CuSbOSe (R3m)

CuSbOSe was derived from LiSbOS (R3m; itself made from MgO by substitution) by replacing S by Se, then replacing Li by Cu.

Method
VASP relaxed the cell in PBEsol, with PBE PAW potentials (O, Cu, Se, Sb), a 520 eV cutoff, Gaussian smearing of 0.02 eV. That geometry also served for the hybrid HSE06 (VASP) and PBE+U (Quantum ESPRESSO; U = 6 eV on Cu 3d with atomic projectors).

Computing times, on virtual CPUs of a shared server
Method | k-points | One run
PBEsol (VASP) | 10×10×10 | not given
PBE+U (Quantum ESPRESSO) | 10×10×10 | 4.1 min on 1 CPU
r2SCAN+D4 (VASP) | 10×10×10 | not given
HSE06 (VASP) | 5×5×5 | not given
One run is the wall time to compute the 4-atom cell from scratch, at fixed geometry with those k-points, plus any analysis of its bands, orbitals and charges, which differs between methods.

An atom moved by 1.3 Å as the cell relaxed, so its bonds may not be those that it was built with. A machine-learned potential finds that this structure, once disturbed, distorts and gains at least 69 meV per atom. The HSE06 k-mesh misses a band edge, which was reached by a step of 0.09 eV along the PBEsol bands.

Structure
The crystal is trigonal (R3m). Its primitive cell in POSCAR format:
CuSbOSe
1.0
-3.9435 0 0
1.9718 -3.4152 0
1.9718 1.1384 5.3666
Cu O Se Sb
1 1 1 1
Direct
0.8703 0.4352 0.3055
0.5973 0.2986 0.8959
0.6043 0.8022 0.4065
0.9281 0.9641 0.8922

Cu has 1 O at 2.20 and 3 Se at 2.34 Å; Sb has 3 O at 2.28 and 1 Se at 2.61 Å.

Properties
Property | Method and value
Band gap (eV) | PBEsol gives 0.31, HSE06 gives 1.04, PBE+U gives 0.49
Formation energy (eV/atom) | PBEsol gives −0.476
Volume per atom (Å³) | PBEsol gives 18.07
Harmonic-mean hole mass (m_e) | PBEsol gives 0.44, PBE+U gives 0.41
Highest TO phonon at Γ (cm⁻¹) | PBEsol gives 281

In PBEsol the gap is indirect; the valence edge is mainly Cu d and Se p.

Stability
At 0 K, PBEsol finds no imaginary vibration at the zone centre, though the machine-learned potential SevenNet-0 finds it unstable against strain.